Orthorhombic La2ScHf from first principles

La2ScHf was built from Y2ScNb (Pmm2; itself made from HfZr by substitution) by replacing Y by La, then replacing Nb by V, then replacing V by Hf.

Method
LDA: plane-wave DFT (Quantum ESPRESSO), gave the structure
PET-OMat-S: machine-learned potential, relaxed for itself

Computing times, on virtual CPUs of a shared server
Method | k-points | One run
LDA (Quantum ESPRESSO) | 12×8×7 | 2.3 min on 8 CPUs
SCAN (VASP) | 12×8×7 | not given
PET-OMat-S | n/a | under 1 s on 1 CPU
One run is the wall time to compute the 4-atom cell from scratch, at fixed geometry with those k-points, plus any analysis of its bands, orbitals and charges, which differs between methods.

The density of states is a broadened average over interpolated bands, and can be 20% or more from the value at the Fermi level itself. The Fermi velocity is from interpolated bands, which at times puts it 10 to 20% too low.

Structure
The crystal is orthorhombic (Pmm2). Its primitive cell in JSON:
{"lattice_angstrom": [[3.2857, 0.0, 0.0], [0.0, 5.4895, 0.0], [0.0, 0.0, 5.8364]], "species": ["Sc", "La", "La", "Hf"], "fractional": [[0.5, 0.0, 0.4877], [0.5, 0.5, 0.152], [0.0, 0.5, 0.6887], [0.0, 0.0, 0.005]]}

Stability
At 0 K, PET-OMat-S finds a vibration that is very soft or unstable. In LDA it is unstable against its elements.

Properties
Property | LDA | PET-OMat-S
Formation energy (eV/atom) | 0.218 | 0.237
Volume per atom (Å³) | 26.32 | 29.04
Bulk modulus (GPa) | n/a | 41
Density of states at E_F (states/eV per atom) | 1.58 | n/a
Mean Fermi velocity (10⁵ m/s) | 2.0 | n/a

It has no band gap in LDA, and the states at the Fermi level are mainly La d, Sc d and Hf d.